Monoclinic VNbO5 from first principles

This crystal was derived from TaNbO5 (Pm; itself made from Ta2O5 by substitution) by replacing Ta by V.

Method
We optimised the atoms and lattice with plane-wave PBEsol in Quantum ESPRESSO, keeping the symmetry. We then ran G0W0@PBEsol (VASP) on the result. For comparison we relaxed it with the machine-learned potential PET-OMat-S+D3(BJ).

Computing times, on virtual CPUs of a shared server
Method | k-points | One run
PBEsol (Quantum ESPRESSO) | 7×7×4 | 2.8 min on 1 CPU
r2SCAN (VASP) | 7×7×4 | not given
r2SCANh (VASP) | 4×4×2 | not given
G0W0@PBEsol (VASP) | 3×3×2 | not given
PET-OMat-S+D3(BJ) | n/a | under 1 s on 1 CPU
One run is the wall time to compute the 7-atom cell from scratch, at fixed geometry with those k-points, plus any analysis of its bands, orbitals and charges, which differs between methods.

The G0W0@PBEsol k-mesh misses a band edge, which was reached by a step of 0.30 eV along the PBEsol bands.

Structure
The crystal is monoclinic (Pm). Its primitive cell in JSON:
{"lattice_angstrom": [[3.7779, 0.0, -0.0028], [0.0, 3.6139, 0.0], [-1.3163, 0.0, 6.2926]], "species": ["O", "O", "O", "O", "O", "Nb", "V"], "fractional": [[0.7405, 0.5, 0.7376], [0.3391, 0.5, 0.2009], [0.2257, 0.0, 0.886], [0.8107, 0.0, 0.1394], [0.3944, 0.0, 0.4944], [0.6808, 0.0, 0.8116], [0.3089, 0.0, 0.2301]]}

Stability
At 0 K, PET-OMat-S+D3(BJ) finds it unstable, with imaginary vibration at the zone centre (down to 398i cm⁻¹).

Properties
Band gap (eV): PBEsol gives 0.95, G0W0@PBEsol gives 2.27
Formation energy (eV/atom): PBEsol gives −2.457
Volume per atom (Å³): PBEsol gives 12.27, PET-OMat-S+D3(BJ) gives 12.56
Harmonic-mean hole mass (m_e): PBEsol gives 2.04

In PBEsol the gap is indirect; the valence edge is mainly O p; the conduction edge is mainly V d.